Relaxed structures: Y2BiO2

In Y2BiO2, every Y atom was replaced by Sc, Nd or Er. Each began in the structure of Y2BiO2, and the atoms and the lattice relaxed within its symmetry.

Y2BiO2 (I4/mmm), relaxed in TM (VASP):
{"group": "I4/mmm", "cell": {"a": 3.86, "c": 13.334}, "sites": [["Bi", "2a", 0, 0, 0], ["O", "4d", 0, 0.5, 0.25], ["Y", "4e", 0, 0, 0.3329]]}

Sc2BiO2 (I4/mmm), relaxed in PBEsol (our DFT code):
{"group": "I4/mmm", "cell": {"a": 3.634, "c": 12.669}, "sites": [["Bi", "2a", 0, 0, 0], ["O", "4d", 0, 0.5, 0.25], ["Sc", "4e", 0, 0, 0.3272]]}

Sc2BiO2 (I4/mmm), relaxed in TM (VASP):
{"group": "I4/mmm", "cell": {"a": 3.661, "c": 12.66}, "sites": [["Bi", "2a", 0, 0, 0], ["O", "4d", 0, 0.5, 0.25], ["Sc", "4e", 0, 0, 0.3291]]}

Nd2BiO2 (I4/mmm), spin-polarized, relaxed in r2SCAN (our DFT code):
{"group": "I4/mmm", "cell": {"a": 3.988, "c": 14.123}, "sites": [["Bi", "2a", 0, 0, 0], ["Nd", "4e", 0, 0, 0.3323], ["O", "4d", 0, 0.5, 0.25]]}

Nd2BiO2 (I4/mmm), spin-polarized, relaxed in HSE06 (our DFT code):
{"group": "I4/mmm", "cell": {"a": 3.983, "c": 14.395}, "sites": [["Bi", "2a", 0, 0, 0], ["Nd", "4e", 0, 0, 0.3296], ["O", "4d", 0, 0.5, 0.25]]}

Er2BiO2 (I4/mmm), spin-polarized, relaxed in PBEsol (our DFT code):
{"group": "I4/mmm", "cell": {"a": 3.784, "c": 13.899}, "sites": [["Bi", "2a", 0, 0, 0], ["Er", "4e", 0, 0, 0.3295], ["O", "4d", 0, 0.5, 0.25]]}

Er2BiO2 (I4/mmm), spin-polarized, relaxed in r2SCAN (our DFT code):
{"group": "I4/mmm", "cell": {"a": 3.837, "c": 13.867}, "sites": [["Bi", "2a", 0, 0, 0], ["Er", "4e", 0, 0, 0.3283], ["O", "4d", 0, 0.5, 0.25]]}

Er2BiO2 (I4/mmm), spin-polarized, relaxed in TM (VASP):
{"group": "I4/mmm", "cell": {"a": 3.814, "c": 13.536}, "sites": [["Bi", "2a", 0, 0, 0], ["Er", "4e", 0, 0, 0.332], ["O", "4d", 0, 0.5, 0.25]]}

Er2BiO2 (I4/mmm), spin-polarized, relaxed in HSE06 (our DFT code):
{"group": "I4/mmm", "cell": {"a": 3.829, "c": 13.509}, "sites": [["Bi", "2a", 0, 0, 0], ["Er", "4e", 0, 0, 0.3318], ["O", "4d", 0, 0.5, 0.25]]}

Sc2BiO2 (I4/mmm), held on the lattice of Y2BiO2, relaxed in PBEsol (our DFT code):
{"group": "I4/mmm", "cell": {"a": 3.837, "c": 13.35}, "sites": [["Bi", "2a", 0, 0, 0], ["O", "4d", 0, 0.5, 0.25], ["Sc", "4e", 0, 0, 0.3178]]}

Sc2BiO2 (I4/mmm), held on the lattice of Y2BiO2, relaxed in r2SCAN (our DFT code):
{"group": "I4/mmm", "cell": {"a": 3.869, "c": 13.491}, "sites": [["Bi", "2a", 0, 0, 0], ["O", "4d", 0, 0.5, 0.25], ["Sc", "4e", 0, 0, 0.3174]]}

Sc2BiO2 (I4/mmm), held on the lattice of Y2BiO2, relaxed in TM (VASP):
{"group": "I4/mmm", "cell": {"a": 3.86, "c": 13.334}, "sites": [["Bi", "2a", 0, 0, 0], ["O", "4d", 0, 0.5, 0.25], ["Sc", "4e", 0, 0, 0.3202]]}

Sc2BiO2 (I4/mmm), held on the lattice of Y2BiO2, relaxed in HSE06 (our DFT code):
{"group": "I4/mmm", "cell": {"a": 3.86, "c": 13.506}, "sites": [["Bi", "2a", 0, 0, 0], ["O", "4d", 0, 0.5, 0.25], ["Sc", "4e", 0, 0, 0.3173]]}
